Relaxed structures: Mg2PbZnSe4

In Mg2PbZnSe4, a fraction x of the Mg atoms was replaced by Cd. Every composition used one cell of 8 atoms with 2 of these sites, and the atoms and the lattice relaxed.

Mg2PbZnSe4 (I-42m), relaxed in PBEsol+U (VASP):
{"group": "I-42m", "cell": {"a": 6.199, "c": 11.426}, "sites": [["Mg", "4d", 0, 0.5, 0.25], ["Pb", "2a", 0, 0, 0], ["Se", "8i", 0.2148, 0.2148, 0.6327], ["Zn", "2b", 0, 0, 0.5]]}

Mg2PbZnSe4 (I-42m), relaxed in B1WC (VASP):
{"group": "I-42m", "cell": {"a": 6.197, "c": 11.455}, "sites": [["Mg", "4d", 0, 0.5, 0.25], ["Pb", "2a", 0, 0, 0], ["Se", "8i", 0.2171, 0.2171, 0.6341], ["Zn", "2b", 0, 0, 0.5]]}

Mg2PbZnSe4 (I-42m), relaxed in WC (SIESTA):
{"group": "I-42m", "cell": {"a": 6.278, "c": 11.485}, "sites": [["Mg", "4d", 0, 0.5, 0.25], ["Pb", "2a", 0, 0, 0], ["Se", "8i", 0.2176, 0.2176, 0.6342], ["Zn", "2b", 0, 0, 0.5]]}

MgCdPbZnSe4 (I-4), relaxed in PBEsol (our DFT code):
{"group": "I-4", "cell": {"a": 6.214, "c": 11.706}, "sites": [["Cd", "2d", 0, 0.5, 0.75], ["Mg", "2c", 0, 0.5, 0.25], ["Pb", "2a", 0, 0, 0], ["Se", "8g", 0.2127, 0.7785, 0.3692], ["Zn", "2b", 0, 0, 0.5]]}

MgCdPbZnSe4 (I-4), relaxed in PBEsol+U (VASP):
{"group": "I-4", "cell": {"a": 6.208, "c": 11.618}, "sites": [["Cd", "2d", 0, 0.5, 0.75], ["Mg", "2c", 0, 0.5, 0.25], ["Pb", "2a", 0, 0, 0], ["Se", "8g", 0.2102, 0.7801, 0.3703], ["Zn", "2b", 0, 0, 0.5]]}

MgCdPbZnSe4 (I-4), relaxed in B1WC (VASP):
{"group": "I-4", "cell": {"a": 6.207, "c": 11.656}, "sites": [["Cd", "2d", 0, 0.5, 0.75], ["Mg", "2c", 0, 0.5, 0.25], ["Pb", "2a", 0, 0, 0], ["Se", "8g", 0.2123, 0.7776, 0.369], ["Zn", "2b", 0, 0, 0.5]]}

MgCdPbZnSe4 (I-4), relaxed in WC (SIESTA):
{"group": "I-4", "cell": {"a": 6.265, "c": 11.739}, "sites": [["Cd", "2d", 0, 0.5, 0.75], ["Mg", "2c", 0, 0.5, 0.25], ["Pb", "2a", 0, 0, 0], ["Se", "8g", 0.2138, 0.7781, 0.3686], ["Zn", "2b", 0, 0, 0.5]]}

Cd2PbZnSe4 (I-42m), relaxed in PBEsol (our DFT code):
{"group": "I-42m", "cell": {"a": 6.247, "c": 11.79}, "sites": [["Cd", "4d", 0, 0.5, 0.25], ["Pb", "2a", 0, 0, 0], ["Se", "8i", 0.2175, 0.2175, 0.6283], ["Zn", "2b", 0, 0, 0.5]]}

Cd2PbZnSe4 (I-42m), relaxed in r2SCAN (our DFT code):
{"group": "I-42m", "cell": {"a": 6.313, "c": 11.817}, "sites": [["Cd", "4d", 0, 0.5, 0.25], ["Pb", "2a", 0, 0, 0], ["Se", "8i", 0.2172, 0.2172, 0.6281], ["Zn", "2b", 0, 0, 0.5]]}

Cd2PbZnSe4 (I-42m), relaxed in PBEsol+U (VASP):
{"group": "I-42m", "cell": {"a": 6.244, "c": 11.709}, "sites": [["Cd", "4d", 0, 0.5, 0.25], ["Pb", "2a", 0, 0, 0], ["Se", "8i", 0.2156, 0.2156, 0.6271], ["Zn", "2b", 0, 0, 0.5]]}

Cd2PbZnSe4 (I-42m), relaxed in B1WC (VASP):
{"group": "I-42m", "cell": {"a": 6.243, "c": 11.752}, "sites": [["Cd", "4d", 0, 0.5, 0.25], ["Pb", "2a", 0, 0, 0], ["Se", "8i", 0.2178, 0.2178, 0.6283], ["Zn", "2b", 0, 0, 0.5]]}

Cd2PbZnSe4 (I-42m), relaxed in WC (SIESTA):
{"group": "I-42m", "cell": {"a": 6.286, "c": 11.84}, "sites": [["Cd", "4d", 0, 0.5, 0.25], ["Pb", "2a", 0, 0, 0], ["Se", "8i", 0.2182, 0.2182, 0.629], ["Zn", "2b", 0, 0, 0.5]]}
